Relaxed structures: Sr6Au9Ag3Al11Cd

A second Cd atom was put on Al sites at different distances from the first, in Cd-doped Sr2Au3AgAl4. All runs used one cell of 30 atoms, in which the atoms and the lattice relaxed.

Sr6Au9Ag3Al11Cd (P2), relaxed in r2SCAN:
{"group": "P2", "cell": {"a": 6.337, "b": 10.723, "c": 10.052, "beta": 108.19}, "sites": [["Ag", "1b", 0, 0.9984, 0.5], ["Ag", "2e", 0.3296, 0.0072, 0.1877], ["Al", "1a", 0, 0.1191, 0], ["Al", "1b", 0, 0.5012, 0.5], ["Al", "1d", 0.5, 0.501, 0.5], ["Al", "2e", 0.165, 0.4974, 0.838], ["Al", "2e", 0.175, 0.8629, 0.3454], ["Al", "2e", 0.3271, 0.4979, 0.1619], ["Al", "2e", 0.3293, 0.1321, 0.6601], ["Au", "1a", 0, 0.3621, 0], ["Au", "1c", 0.5, 0.6219, 0], ["Au", "1d", 0.5, 0.9986, 0.5], ["Au", "2e", 0.1338, 0.0084, 0.8098], ["Au", "2e", 0.1655, 0.6244, 0.3307], ["Au", "2e", 0.3347, 0.3747, 0.6685], ["Cd", "1c", 0.5, 0.8864, 0], ["Sr", "1a", 0, 0.7558, 0], ["Sr", "1c", 0.5, 0.2423, 0], ["Sr", "2e", 0.1676, 0.255, 0.3346], ["Sr", "2e", 0.3345, 0.7466, 0.6726]]}

Sr6Au9Ag3Al11Cd (P2), relaxed in PBEsol:
{"group": "P2", "cell": {"a": 6.281, "b": 10.661, "c": 9.984, "beta": 108.19}, "sites": [["Ag", "1b", 0, 0.9988, 0.5], ["Ag", "2e", 0.3309, 0.0068, 0.1888], ["Al", "1a", 0, 0.1176, 0], ["Al", "1b", 0, 0.5012, 0.5], ["Al", "1d", 0.5, 0.5011, 0.5], ["Al", "2e", 0.1659, 0.4971, 0.839], ["Al", "2e", 0.1751, 0.8623, 0.3462], ["Al", "2e", 0.3269, 0.4978, 0.161], ["Al", "2e", 0.3288, 0.1335, 0.6592], ["Au", "1a", 0, 0.3602, 0], ["Au", "1c", 0.5, 0.6245, 0], ["Au", "1d", 0.5, 0.9992, 0.5], ["Au", "2e", 0.1351, 0.0079, 0.8092], ["Au", "2e", 0.165, 0.6244, 0.3299], ["Au", "2e", 0.3351, 0.3747, 0.6691], ["Cd", "1c", 0.5, 0.8869, 0], ["Sr", "1a", 0, 0.7569, 0], ["Sr", "1c", 0.5, 0.2411, 0], ["Sr", "2e", 0.1673, 0.2553, 0.3343], ["Sr", "2e", 0.3349, 0.7465, 0.673]]}

Sr6Au9Ag3Al10Cd2 (P2), close pair, relaxed in r2SCAN:
{"group": "P2", "cell": {"a": 6.318, "b": 10.786, "c": 10.148, "beta": 107.92}, "sites": [["Ag", "1b", 0, 0.0007, 0.5], ["Ag", "2e", 0.3475, 0.0009, 0.1962], ["Al", "1b", 0, 0.4994, 0.5], ["Al", "1d", 0.5, 0.5005, 0.5], ["Al", "2e", 0.1666, 0.5008, 0.8333], ["Al", "2e", 0.1753, 0.8619, 0.3454], ["Al", "2e", 0.3294, 0.1375, 0.6546], ["Al", "2e", 0.3339, 0.4992, 0.1669], ["Au", "1a", 0, 0.3798, 0], ["Au", "1c", 0.5, 0.6208, 0], ["Au", "1d", 0.5, 0.9989, 0.5], ["Au", "2e", 0.1481, 0.9993, 0.7974], ["Au", "2e", 0.1676, 0.6247, 0.3331], ["Au", "2e", 0.3332, 0.3751, 0.6669], ["Cd", "1a", 0, 0.1177, 0], ["Cd", "1c", 0.5, 0.883, 0], ["Sr", "1a", 0, 0.7548, 0], ["Sr", "1c", 0.5, 0.2455, 0], ["Sr", "2e", 0.164, 0.255, 0.3309], ["Sr", "2e", 0.3328, 0.7451, 0.6694]]}

Sr6Au9Ag3Al10Cd2 (P2), close pair, relaxed in PBEsol:
{"group": "P2", "cell": {"a": 6.256, "b": 10.69, "c": 10.106, "beta": 107.79}, "sites": [["Ag", "1b", 0, 0.0007, 0.5], ["Ag", "2e", 0.3485, 0.0008, 0.1988], ["Al", "1b", 0, 0.4994, 0.5], ["Al", "1d", 0.5, 0.5005, 0.5], ["Al", "2e", 0.1683, 0.5009, 0.8364], ["Al", "2e", 0.1755, 0.8608, 0.3476], ["Al", "2e", 0.328, 0.1386, 0.6525], ["Al", "2e", 0.3326, 0.4991, 0.1637], ["Au", "1a", 0, 0.3753, 0], ["Au", "1c", 0.5, 0.6255, 0], ["Au", "1d", 0.5, 0.9988, 0.5], ["Au", "2e", 0.1476, 0.9994, 0.7962], ["Au", "2e", 0.1669, 0.6237, 0.3316], ["Au", "2e", 0.3337, 0.376, 0.6683], ["Cd", "1a", 0, 0.1142, 0], ["Cd", "1c", 0.5, 0.8867, 0], ["Sr", "1a", 0, 0.7584, 0], ["Sr", "1c", 0.5, 0.2417, 0], ["Sr", "2e", 0.1633, 0.2553, 0.3295], ["Sr", "2e", 0.3337, 0.7449, 0.6707]]}

Sr6Au9Ag3Al10Cd2 (P1), middle pair, relaxed in r2SCAN:
30
Lattice="4.4693 4.4755 -0.0052 -8.936 4.4731 -0.0002 -0.004 -0.0085 10.9499" pbc="T T T"
Ag -4.457 8.827 0.046
Ag -4.43 4.534 0.053
Au -6.507 6.678 0.099
Au -2.356 6.684 0.104
Au -2.302 2.257 0.241
Ag -0.055 4.573 0.156
Al -6.677 4.447 1.412
Al 2.23 4.442 1.411
Al -2.261 4.497 1.519
Sr 0.017 2.207 2.705
Sr -4.487 2.249 2.798
Sr -4.475 6.716 2.766
Au 2.251 4.447 4.006
Au -6.722 4.486 4.041
Au -2.236 4.475 4.097
Al -2.191 2.194 5.408
Al 0.039 4.428 5.414
Al -6.677 6.717 5.448
Al -2.304 6.736 5.446
Al -4.496 4.542 5.451
Al -4.481 8.918 5.452
Au -4.469 2.238 6.64
Au 0.016 2.218 6.762
Au -4.485 6.723 6.896
Sr -2.218 4.45 8.11
Sr -6.722 4.489 8.185
Sr 2.235 4.478 8.193
Cd -4.508 2.264 9.415
Al -4.431 6.667 9.469
Cd 0.003 2.255 9.576

Sr6Au9Ag3Al10Cd2 (P1), middle pair, relaxed in PBEsol:
30
Lattice="4.4264 4.4394 -0.0054 -8.855 4.4417 0.0014 -0.0055 -0.0074 10.8905" pbc="T T T"
Ag -4.408 8.759 0.047
Ag -4.391 4.487 0.053
Ag -0.067 4.553 0.149
Au -6.454 6.621 0.096
Au -2.315 6.633 0.104
Au -2.298 2.25 0.225
Al -6.612 4.411 1.421
Al 2.205 4.41 1.391
Al -2.247 4.465 1.524
Sr 0.013 2.192 2.678
Sr -4.444 2.23 2.79
Sr -4.437 6.667 2.751
Au 2.231 4.41 3.966
Au -6.666 4.458 4.015
Au -2.216 4.44 4.076
Al -2.165 2.174 5.374
Al 0.041 4.386 5.384
Al -4.459 4.507 5.423
Al -6.624 6.671 5.417
Al -2.286 6.687 5.415
Al -4.446 8.858 5.424
Au -4.425 2.217 6.609
Au 0.016 2.2 6.756
Au -4.45 6.678 6.868
Sr -2.198 4.413 8.07
Sr -6.665 4.462 8.145
Sr 2.211 4.444 8.163
Cd -4.474 2.252 9.342
Al -4.385 6.612 9.424
Cd -0.003 2.242 9.533

Sr6Au9Ag3Al10Cd2 (P2), far pair, relaxed in r2SCAN:
{"group": "P2", "cell": {"a": 6.383, "b": 10.625, "c": 10.192, "beta": 107.93}, "sites": [["Ag", "1b", 0, 0.9989, 0.5], ["Ag", "2e", 0.3301, 0.0074, 0.1936], ["Al", "1a", 0, 0.1102, 0], ["Al", "1b", 0, 0.5023, 0.5], ["Al", "2e", 0.1717, 0.497, 0.8506], ["Al", "2e", 0.1766, 0.8614, 0.3502], ["Al", "2e", 0.3247, 0.4977, 0.1562], ["Al", "2e", 0.3275, 0.1315, 0.6583], ["Au", "1a", 0, 0.3549, 0], ["Au", "1c", 0.5, 0.6294, 0], ["Au", "1d", 0.5, 0.9977, 0.5], ["Au", "2e", 0.1287, 0.0073, 0.8044], ["Au", "2e", 0.1428, 0.6246, 0.3166], ["Au", "2e", 0.327, 0.3734, 0.6815], ["Cd", "1c", 0.5, 0.8967, 0], ["Cd", "1d", 0.5, 0.5035, 0.5], ["Sr", "1a", 0, 0.7621, 0], ["Sr", "1c", 0.5, 0.2362, 0], ["Sr", "2e", 0.1681, 0.2564, 0.3336], ["Sr", "2e", 0.3367, 0.7474, 0.6767]]}

Sr6Au9Ag3Al10Cd2 (P2), far pair, relaxed in PBEsol:
{"group": "P2", "cell": {"a": 6.314, "b": 10.591, "c": 10.103, "beta": 107.9}, "sites": [["Ag", "1b", 0, 0.9994, 0.5], ["Ag", "2e", 0.3313, 0.007, 0.1939], ["Al", "1a", 0, 0.1099, 0], ["Al", "1b", 0, 0.5021, 0.5], ["Al", "2e", 0.1718, 0.497, 0.8502], ["Al", "2e", 0.1761, 0.8612, 0.3504], ["Al", "2e", 0.3257, 0.4974, 0.1572], ["Al", "2e", 0.3271, 0.1328, 0.6576], ["Au", "1a", 0, 0.354, 0], ["Au", "1c", 0.5, 0.6308, 0], ["Au", "1d", 0.5, 0.9986, 0.5], ["Au", "2e", 0.1309, 0.0069, 0.8047], ["Au", "2e", 0.1431, 0.6253, 0.3168], ["Au", "2e", 0.3268, 0.3729, 0.6811], ["Cd", "1c", 0.5, 0.8958, 0], ["Cd", "1d", 0.5, 0.5034, 0.5], ["Sr", "1a", 0, 0.7623, 0], ["Sr", "1c", 0.5, 0.2357, 0], ["Sr", "2e", 0.1684, 0.2566, 0.3335], ["Sr", "2e", 0.3375, 0.7471, 0.6765]]}

Sr2Au3AgAl4 (P2), relaxed in r2SCAN:
{"group": "P2", "cell": {"a": 6.336, "b": 10.643, "c": 9.99, "beta": 108.26}, "sites": [["Ag", "1b", 0, 0.0009, 0.5], ["Ag", "2e", 0.3334, 0.0009, 0.1666], ["Al", "1a", 0, 0.1269, 0], ["Al", "1b", 0, 0.4994, 0.5], ["Al", "1c", 0.5, 0.8728, 0], ["Al", "1d", 0.5, 0.5004, 0.5], ["Al", "2e", 0.1666, 0.5004, 0.8333], ["Al", "2e", 0.1667, 0.8729, 0.3333], ["Al", "2e", 0.3333, 0.127, 0.6667], ["Al", "2e", "1/3", 0.4995, 0.1667], ["Au", "1a", 0, 0.371, 0], ["Au", "1c", 0.5, 0.6292, 0], ["Au", "1d", 0.5, 0.9992, 0.5], ["Au", "2e", 0.1667, 0.6292, 0.3334], ["Au", "2e", 0.1667, 0.9992, 0.8334], ["Au", "2e", 0.3333, 0.371, 0.6667], ["Sr", "1a", 0, 0.7502, 0], ["Sr", "1c", 0.5, 0.2499, 0], ["Sr", "2e", 0.1667, 0.2498, 0.3333], ["Sr", "2e", 0.3333, 0.7502, 0.6666]]}

Sr2Au3AgAl4 (P2), relaxed in PBEsol:
{"group": "P2", "cell": {"a": 6.286, "b": 10.587, "c": 9.913, "beta": 108.22}, "sites": [["Ag", "1b", 0, 0.0009, 0.5], ["Ag", "2e", 0.3334, 0.0009, 0.1668], ["Al", "1a", 0, 0.1275, 0], ["Al", "1b", 0, 0.4993, 0.5], ["Al", "1c", 0.5, 0.8724, 0], ["Al", "1d", 0.5, 0.5005, 0.5], ["Al", "2e", 0.1667, 0.8722, 0.3334], ["Al", "2e", 0.1667, 0.5005, 0.8334], ["Al", "2e", 0.3333, 0.1276, 0.6666], ["Al", "2e", 0.3333, 0.4993, 0.1666], ["Au", "1a", 0, 0.3703, 0], ["Au", "1c", 0.5, 0.6299, 0], ["Au", "1d", 0.5, 0.9992, 0.5], ["Au", "2e", 0.1666, 0.9992, 0.8332], ["Au", "2e", 0.1666, 0.6297, 0.3333], ["Au", "2e", 0.3334, 0.3704, 0.6667], ["Sr", "1a", 0, 0.7502, 0], ["Sr", "1c", 0.5, 0.2498, 0], ["Sr", "2e", 0.1667, 0.25, 0.3333], ["Sr", "2e", 0.3333, 0.7501, 0.6667]]}
